Relaxed structures: MgHgAsBr

In MgHgAsBr, every As atom was replaced by P or Sb. Each began in the structure of MgHgAsBr, and the atoms and the lattice relaxed within its symmetry.

MgHgPBr (R3m), held on the lattice of MgHgAsBr, relaxed in PBEsol (GPAW):
{"group": "R3m", "cell": {"a": 4.442, "c": 21.049}, "sites": [["Br", "3a", 0, 0, 0.3871], ["Hg", "3a", 0, 0, 0.9795], ["Mg", "3a", 0, 0, 0.5177], ["P", "3a", 0, 0, 0.8657]]}
